Relaxed structures: GeSi7

In GeSi7, a fraction x of the Ge atoms was replaced by Sn. Every composition used one cell of 16 atoms with 2 of these sites, and the atoms and the lattice relaxed.

SnSi7 (Pm), relaxed in PBEsol (VASP):
{"group": "Pm", "cell": {"a": 6.481, "b": 3.912, "c": 6.803, "beta": 90.01}, "sites": [["Si", "1a", 0.0715, 0, 0.1857], ["Si", "1a", 0.4385, 0, 0.1727], ["Si", "1a", 0.5374, 0, 0.8352], ["Si", "1b", 0.0748, 0.5, 0.6454], ["Si", "1b", 0.4369, 0.5, 0.6613], ["Si", "1b", 0.5692, 0.5, 0.3331], ["Si", "1b", 0.9381, 0.5, 0.3316], ["Sn", "1a", 0.9337, 0, 0.8351]]}
